Crystal record: NiCdSn2 (P-3m1)

The starting structure is that of AuSn (P6_3/mmc), with Au replaced by equal parts of Ni and Cd in one ordered arrangement.

How was it computed?
Structure relaxed by PBEsol in the program Quantum ESPRESSO. Relaxed separately: the machine-learned potential PET-OMat-S.

Computing times, on virtual CPUs of a shared server
Method | k-points | One run
PBEsol (Quantum ESPRESSO) | 11×11×7 | 1.8 min on 8 CPUs
PET-OMat-S | n/a | under 1 s on 1 CPU
One run is the wall time to compute the 4-atom cell from scratch, at fixed geometry with those k-points, plus any analysis of its bands, orbitals and charges, which differs between methods.

The density of states is a broadened average over interpolated bands, and can be 20% or more from the value at the Fermi level itself. The properties listed below are for a state with no moment on Ni. The Fermi velocity is from interpolated bands, which at times puts it 10 to 20% too low.

What does the calculation predict?
Formation energy (eV/atom): PBEsol gives −0.150, PET-OMat-S gives −0.115
Volume per atom (Å³): PBEsol gives 20.66, PET-OMat-S gives 21.95
Bulk modulus (GPa): PET-OMat-S gives 64
Density of states at E_F (states/eV per atom): PBEsol gives 0.41
Shear modulus (GPa): PET-OMat-S gives 28
Debye temperature from elasticity (K): PET-OMat-S gives 228
Highest phonon at Γ (cm⁻¹): PET-OMat-S gives 182
Mean Fermi velocity (10⁵ m/s): PBEsol gives 8.3

It has no band gap in PBEsol, and the states at the Fermi level are mainly Sn p and Ni d. Local-orbital vdW-DF2 in the program SIESTA disagrees on the volume per atom, giving 25.43 Å³.

What is known of its stability?
At 0 K, PBEsol in the program VASP finds no imaginary vibration at the zone centre.

Where are the atoms?
{"space_group": "P-3m1 (No. 164)", "abc_angstrom": [4.21, 4.21, 5.383], "angles": [90, 90, 120], "sites": [["Ni", "1b", 0, 0, 0.5], ["Cd", "1a", 0, 0, 0], ["Sn", "2d", 0.3333, 0.6667, 0.3174]]}